Relaxed structures: MnCo5Ga6

In MnCo5Ga6, every Co atom was replaced by Fe, Ni or Rh. Each began in the structure of MnCo5Ga6, and the atoms and the lattice relaxed within its symmetry.

MnFe5Ga6 (Immm), spin-polarized, not the ground state, relaxed in r2SCAN (doubtful):
{"group": "Immm", "cell": {"a": 3.699, "b": 7.674, "c": 11.201}, "sites": [["Fe", "2d", 0, 0.5, 0], ["Fe", "4i", 0, 0, 0.3341], ["Fe", "4j", 0, 0.5, 0.3283], ["Ga", "4h", 0, 0.2511, 0.5], ["Ga", "8l", 0, 0.2495, 0.1674], ["Mn", "2a", 0, 0, 0]]}

MnNi5Ga6 (Immm), spin-polarized, not the ground state, relaxed in r2SCAN (doubtful):
{"group": "Immm", "cell": {"a": 3.942, "b": 6.374, "c": 11.758}, "sites": [["Ga", "4h", 0, 0.2306, 0.5], ["Ga", "8l", 0, 0.261, 0.1685], ["Mn", "2a", 0, 0, 0], ["Ni", "2d", 0, 0.5, 0], ["Ni", "4i", 0, 0, 0.3235], ["Ni", "4j", 0, 0.5, 0.3394]]}

MnRh5Ga6 (Immm), relaxed in r2SCAN:
{"group": "Immm", "cell": {"a": 4.207, "b": 5.981, "c": 12.648}, "sites": [["Ga", "4h", 0, 0.2616, 0.5], ["Ga", "8l", 0, 0.244, 0.1622], ["Mn", "2a", 0, 0, 0], ["Rh", "2d", 0, 0.5, 0], ["Rh", "4i", 0, 0, 0.3341], ["Rh", "4j", 0, 0.5, 0.3279]]}

MnRh5Ga6 (Immm), held on the lattice of MnCo5Ga6, relaxed in PBEsol:
{"group": "Immm", "cell": {"a": 3.993, "b": 5.815, "c": 11.993}, "sites": [["Ga", "4h", 0, 0.2625, 0.5], ["Ga", "8l", 0, 0.2435, 0.1623], ["Mn", "2a", 0, 0, 0], ["Rh", "2d", 0, 0.5, 0], ["Rh", "4i", 0, 0, 0.3347], ["Rh", "4j", 0, 0.5, 0.3282]]}

MnRh5Ga6 (Immm), held on the lattice of MnCo5Ga6, relaxed in r2SCAN:
{"group": "Immm", "cell": {"a": 4.06, "b": 5.848, "c": 12.195}, "sites": [["Ga", "4h", 0, 0.2625, 0.5], ["Ga", "8l", 0, 0.2435, 0.1622], ["Mn", "2a", 0, 0, 0], ["Rh", "2d", 0, 0.5, 0], ["Rh", "4i", 0, 0, 0.3346], ["Rh", "4j", 0, 0.5, 0.3281]]}
